Crystal record: Rh2I5Br (Cm)

This crystal was derived from RuI3 (C2/m) by replacing Ru by Ir, then replacing 16.7% of the I by Br in an ordered pattern, then replacing Ir by Rh.

How was it computed?
r2SCAN+rVV10: meta-GGA DFT (our DFT code), gave the structure
HSE06: hybrid DFT (our DFT code), at the r2SCAN+rVV10 geometry
rVV10: plane-wave DFT (our DFT code), relaxed for itself

Computing times, on virtual CPUs of a shared AMD EPYC server
Method | k-points | One run
r2SCAN+rVV10 (our DFT code) | 7×7×6 | 2.8 min on 2 CPUs
r2SCAN+rVV10 (VASP) | 7×7×6 | not given
rVV10 (our DFT code) | 7×7×6 | 2.9 min on 1 CPU
r2SCAN (our DFT code) | 7×7×6 | 2.4 min on 1 CPU
DD-r2SCANH+SOC (our DFT code) | 4×4×3 | 3.2 min on 12 CPUs
HSE06 (our DFT code) | 3×3×3 | 63 s on 2 CPUs
PBEsol+DMFT (w2dynamics) | 6×6×6 | not given
One run is the wall time to compute the 8-atom cell from scratch, at fixed geometry with those k-points, plus any analysis of its bands, orbitals and charges, which differs between methods. One run of DD-r2SCANH+SOC (our DFT code) leaves out the run for its permittivity. Semilocal runs correct the energies, forces and stresses of HSE06 (our DFT code) for a coarse k-mesh, and a single run's time leaves them out. DMFT's k-points and times are for primitive cells, which can have fewer atoms, and one run covers its bands and all the iterations of its loop.

Spin-orbit coupling is left out of the properties listed below, though the crystal holds I. The formation energy's elemental references include the Br2 molecule and the I2 molecule. The HSE06 k-mesh is coarse, which can put its gap about 0.05 eV off.

Where are the atoms?
The crystal is monoclinic (Cm). Its primitive cell in JSON:
{"lattice_angstrom": [[3.3827, -5.7795, -0.0063], [3.3827, 5.7795, -0.0063], [-2.1177, 0.0, 6.4684]], "species": ["Rh", "Rh", "Br", "I", "I", "I", "I", "I"], "fractional": [[0.8357, 0.1661, 0.0011], [0.1661, 0.8357, 0.0011], [0.2061, 0.2061, 0.2191], [0.7754, 0.7754, 0.7602], [0.0832, 0.4311, 0.7734], [0.9277, 0.5746, 0.2359], [0.5746, 0.9277, 0.2359], [0.4311, 0.0832, 0.7734]]}

What does the calculation predict?
Band gap (eV): r2SCAN+rVV10 gives 1.10, HSE06 gives 1.83, rVV10 gives 0.73
Formation energy (eV/atom): r2SCAN+rVV10 gives −0.680, rVV10 gives −0.667
Volume per atom (Å³): r2SCAN+rVV10 gives 31.60, rVV10 gives 32.29
Harmonic-mean electron mass (m_e): r2SCAN+rVV10 gives 0.881, HSE06 gives 0.811, rVV10 gives 0.798

In r2SCAN+rVV10 the gap is indirect; the valence edge is mainly I p. Dynamical mean-field theory (PBEsol+DMFT in w2dynamics; U = 4.5 eV and J = 0.67 eV on Rh d; a static U of 3 eV on Br p and 3 eV on I p) describes the paramagnet at 600 K. Such results depend on U and J, and a gap is typically 0.6 eV off. The paramagnet is an insulator, whose states are 35% Rh d just below the gap and 43% just above. It has a gap of about 1.3 eV and no large unscreened d moment.

What is known of its stability?
At 0 K, local-orbital rev-vdW-DF2 in the program CP2K finds no imaginary vibration at the zone centre.